Relaxed structures: Fe7Al

In Fe7Al, one Al atom in 4 was replaced by Si or Zn. All runs used one cell of 32 atoms, in which the atoms and the lattice relaxed.

Si substituting for Al in Fe7Al (I4/mmm), 1 in 4, spin-polarized, relaxed in PBEsol:
{"group": "I4/mmm", "cell": {"a": 5.59, "c": 22.447}, "sites": [["Al", "2a", 0, 0, 0], ["Al", "4d", 0, 0.5, 0.25], ["Fe", "4c", 0, 0.5, 0], ["Fe", "4e", 0, 0, 0.1226], ["Fe", "4e", 0, 0, 0.2498], ["Fe", "4e", 0, 0, 0.3753], ["Fe", "8g", 0, 0.5, 0.1249], ["Fe", "16m", 0.2461, 0.2461, 0.4366], ["Fe", "16m", 0.2495, 0.2495, 0.1845], ["Si", "2b", 0, 0, 0.5]]}

Si substituting for Al in Fe7Al (I4/mmm), 1 in 4, spin-polarized, relaxed in r2SCAN (doubtful):
{"group": "I4/mmm", "cell": {"a": 5.745, "c": 22.828}, "sites": [["Al", "2a", 0, 0, 0], ["Al", "4d", 0, 0.5, 0.25], ["Fe", "4c", 0, 0.5, 0], ["Fe", "4e", 0, 0, 0.1222], ["Fe", "4e", 0, 0, 0.25], ["Fe", "4e", 0, 0, 0.3766], ["Fe", "8g", 0, 0.5, 0.1253], ["Fe", "16m", 0.2473, 0.2473, 0.4369], ["Fe", "16m", 0.2494, 0.2494, 0.1853], ["Si", "2b", 0, 0, 0.5]]}

Zn substituting for Al in Fe7Al (I4/mmm), 1 in 4, spin-polarized, relaxed in PBEsol:
{"group": "I4/mmm", "cell": {"a": 5.599, "c": 22.651}, "sites": [["Al", "2a", 0, 0, 0], ["Al", "4d", 0, 0.5, 0.25], ["Fe", "4c", 0, 0.5, 0], ["Fe", "4e", 0, 0, 0.1246], ["Fe", "4e", 0, 0, 0.2502], ["Fe", "4e", 0, 0, 0.3752], ["Fe", "8g", 0, 0.5, 0.1257], ["Fe", "16m", 0.2491, 0.2491, 0.4352], ["Fe", "16m", 0.2496, 0.2496, 0.185], ["Zn", "2b", 0, 0, 0.5]]}

Zn substituting for Al in Fe7Al (I4/mmm), 1 in 4, spin-polarized, relaxed in r2SCAN:
{"group": "I4/mmm", "cell": {"a": 5.742, "c": 23.008}, "sites": [["Al", "2a", 0, 0, 0], ["Al", "4d", 0, 0.5, 0.25], ["Fe", "4c", 0, 0.5, 0], ["Fe", "4e", 0, 0, 0.1238], ["Fe", "4e", 0, 0, 0.2499], ["Fe", "4e", 0, 0, 0.3752], ["Fe", "8g", 0, 0.5, 0.126], ["Fe", "16m", 0.2487, 0.2487, 0.436], ["Fe", "16m", 0.2496, 0.2496, 0.1857], ["Zn", "2b", 0, 0, 0.5]]}
